Relaxed structures: Tb

Films of Tb with (0001) faces were cut to different thicknesses. Each has the bulk's composition, and bare surfaces. The in-plane lattice was held at the bulk's, and all atoms relaxed.

Tb (P63/mmc), spin-polarized, not the ground state, relaxed in PBE (VASP):
{"group": "P6_3/mmc", "cell": {"a": 3.6, "c": 5.784}, "sites": [["Tb", "2c", "1/3", "2/3", 0.25]]}

The (0001) surface of Tb (P63/mmc), 5.8 Å film, spin-polarized, not the ground state, relaxed in PBE (VASP):
2
Lattice="3.5995 0 0 -1.7998 3.1173 0 0 0 15.8937" pbc="T T F"
Tb 0 2.078 6.601
Tb 1.8 1.039 9.292
